Relaxed structures: In2Al2Se3Te3

One point defect at a time was put into a sheet of In2Al2Se3Te3: Te-on-Se antisite (next to 1 Al and 2 In); Te-on-In antisite (5-fold site). The perfect cell has 20 atoms. Its lattice was held, and the atoms relaxed.

A neutral Te-on-Se antisite (next to 1 Al and 2 In) in a sheet of In2Al2Se3Te3, 20-atom cell, relaxed in PBE (GPAW):
20
Lattice="-7.1026 3.9811 0 0 -7.9622 0 0 0 19.9118" pbc="T T F"
Te -0.623 -5.978 6.366
Te -0.623 -1.984 6.366
Se -4.589 -3.981 6.996
Se -4.7 0 7.19
In -2.075 -3.981 7.68
In -2.131 0 7.716
Al -5.67 -2.118 8.308
Al -5.67 2.118 8.308
Te -0.254 0 9.832
Te -0.52 -3.981 10.045
Se -4.136 -2 10.256
Se -4.136 2 10.256
Al -4.76 0 11.847
Al -4.664 -3.981 11.966
In -1.208 -5.863 12.174
In -1.208 -2.099 12.174
Se -2.667 -3.981 13.405
Te -2.596 0 13.398
Te -5.846 -1.971 13.474
Te -5.846 1.971 13.474

A neutral Te-on-In antisite (5-fold site) in a sheet of In2Al2Se3Te3, 20-atom cell, spin-polarized, relaxed in PBE (GPAW):
20
Lattice="-7.1026 3.9811 0 0 -7.9622 0 0 0 19.9118" pbc="T T F"
Te -0.664 -5.972 6.476
Te -0.687 -1.991 6.478
Se -4.675 -3.973 7.106
Se -4.675 -0.008 7.106
In -2.136 -3.992 7.85
In -2.136 0.011 7.85
Al -5.689 -1.991 8.343
Al -5.671 1.991 8.295
Te -0.182 -3.936 10.02
Te -0.182 -0.045 10.02
Se -4.022 -1.991 10.232
Se -3.976 1.991 10.204
Al -4.716 -4.001 11.804
Al -4.716 0.02 11.804
Te -1.336 -5.972 12.037
In -1.246 -1.991 12.139
Se -2.745 -3.915 13.325
Se -2.745 -0.066 13.325
Te -5.893 -1.991 13.403
Te -5.833 1.991 13.413
